Relaxed structures: Ge7Si

Shear strain was applied to Ge7Si between [001] and [100]. The strain is the decrease of the right angle between them, in hundredths of a radian. Indices refer to the conventional cell of the ordered crystal (Amm2). On the cubic axes of the simpler crystal in which Si and Ge aren't told apart, [001] is of the type <100> and [100] is of the type <110>. Only the atoms relaxed in the strained cells.

Ge7Si (Amm2), relaxed in revPBE (VASP):
{"group": "Amm2", "cell": {"a": 4.088, "b": 8.172, "c": 11.53}, "sites": [["Ge", "2a", 0, 0, 0.5002], ["Ge", "2a", 0, 0, 0.9964], ["Ge", "2b", 0.5, 0, 0.3751], ["Ge", "4d", 0, 0.25, 0.625], ["Ge", "4e", 0.5, 0.2464, 0.7517], ["Si", "2b", 0.5, 0, 0.8748]]}

Ge7Si (Amm2), +2.25% shear strain between [001] and [100], relaxed in PBE (GPAW):
{"group": "Cm", "cell": {"a": 11.432, "b": 8.109, "c": 4.055, "beta": 91.29}, "sites": [["Ge", "2a", 0.0032, 0, 0.9976], ["Ge", "2a", 0.1249, 0.5, 0.5024], ["Ge", "2a", 0.4997, 0, 0.9977], ["Ge", "4b", 0.2484, 0.2468, 0.498], ["Ge", "4b", 0.375, 0.25, 0.0024], ["Si", "2a", 0.1252, 0, 0.5015]]}

Ge7Si (Amm2), +2.25% shear strain between [001] and [100], relaxed in r2SCAN (GPAW):
{"group": "Cm", "cell": {"a": 11.283, "b": 7.991, "c": 3.998, "beta": 91.29}, "sites": [["Ge", "2a", 0.0028, 0, 0.9976], ["Ge", "2a", 0.125, 0.5, 0.5022], ["Ge", "2a", 0.4999, 0, 0.9982], ["Ge", "4b", 0.2486, 0.2472, 0.4983], ["Ge", "4b", 0.375, 0.25, 0.0022], ["Si", "2a", 0.125, 0, 0.5011]]}

Ge7Si (Amm2), +4.5% shear strain between [001] and [100], relaxed in PBE (GPAW):
{"group": "Cm", "cell": {"a": 11.434, "b": 8.109, "c": 4.056, "beta": 92.58}, "sites": [["Ge", "2a", 0.0031, 0, 0.9953], ["Ge", "2a", 0.1251, 0.5, 0.5044], ["Ge", "2a", 0.4998, 0, 0.9955], ["Ge", "4b", 0.2483, 0.2467, 0.4962], ["Ge", "4b", 0.3751, 0.25, 0.0048], ["Si", "2a", 0.1252, 0, 0.5028]]}

Ge7Si (Amm2), +4.5% shear strain between [001] and [100], relaxed in r2SCAN (GPAW):
{"group": "Cm", "cell": {"a": 11.285, "b": 7.991, "c": 3.999, "beta": 92.58}, "sites": [["Ge", "2a", 0.0027, 0, 0.9952], ["Ge", "2a", 0.1251, 0.5, 0.5044], ["Ge", "2a", 0.4998, 0, 0.9963], ["Ge", "4b", 0.2486, 0.2471, 0.4965], ["Ge", "4b", 0.3751, 0.25, 0.0045], ["Si", "2a", 0.1251, 0, 0.5022]]}

Ge7Si (Amm2), +6.75% shear strain between [001] and [100], relaxed in PBE (GPAW):
{"group": "Cm", "cell": {"a": 11.437, "b": 8.109, "c": 4.057, "beta": 93.87}, "sites": [["Ge", "2a", 0.003, 0, 0.9928], ["Ge", "2a", 0.1252, 0.5, 0.5065], ["Ge", "2a", 0.4996, 0, 0.9936], ["Ge", "4b", 0.2482, 0.2467, 0.4946], ["Ge", "4b", 0.3752, 0.25, 0.0071], ["Si", "2a", 0.1253, 0, 0.5039]]}

Ge7Si (Amm2), +6.75% shear strain between [001] and [100], relaxed in revPBE (VASP):
{"group": "Cm", "cell": {"a": 11.537, "b": 8.176, "c": 4.088, "beta": 93.87}, "sites": [["Ge", "2a", 0.0033, 0, 0.9928], ["Ge", "2a", 0.1252, 0.5, 0.5065], ["Ge", "2a", 0.4995, 0, 0.9937], ["Ge", "4b", 0.248, 0.2463, 0.4947], ["Ge", "4b", 0.3753, 0.25, 0.007], ["Si", "2a", 0.1254, 0, 0.5035]]}

Ge7Si (Amm2), +6.75% shear strain between [001] and [100], relaxed in r2SCAN (GPAW):
{"group": "Cm", "cell": {"a": 11.288, "b": 7.991, "c": 4.0, "beta": 93.87}, "sites": [["Ge", "2a", 0.0026, 0, 0.993], ["Ge", "2a", 0.1253, 0.5, 0.5066], ["Ge", "2a", 0.4995, 0, 0.9938], ["Ge", "4b", 0.2484, 0.2471, 0.4944], ["Ge", "4b", 0.3753, 0.2501, 0.0069], ["Si", "2a", 0.1253, 0, 0.5041]]}
